Relaxed structures: EuNi4Sb2

The crystal structure of EuNi4Sb2 was changed from R-3m to I4/mcm or P42/mnm. The composition was held, and the atoms and the lattice relaxed within each structure's symmetry.

EuNi4Sb2 (R-3m), spin-polarized, relaxed in r2SCAN:
{"group": "R-3m", "cell": {"a": 4.144, "c": 24.589}, "sites": [["Eu", "3a", 0, 0, 0], ["Ni", "6c", 0, 0, 0.1441], ["Ni", "6c", 0, 0, 0.4505], ["Sb", "6c", 0, 0, 0.246]]}

EuNi4Sb2 (I4/mcm), spin-polarized, relaxed in r2SCAN:
{"group": "I4/mcm", "cell": {"a": 7.772, "c": 7.635}, "sites": [["Eu", "4a", 0, 0, 0.25], ["Ni", "16l", 0.1391, 0.3609, 0.3373], ["Sb", "8h", 0.1586, 0.3414, 0]]}

EuNi4Sb2 (P42/mnm), spin-polarized, relaxed in r2SCAN:
{"group": "P4_2/mnm", "cell": {"a": 7.705, "c": 3.931}, "sites": [["Eu", "2a", 0, 0, 0], ["Ni", "8i", 0.0831, 0.3615, 0.5], ["Sb", "4f", 0.2214, 0.7786, 0.5]]}
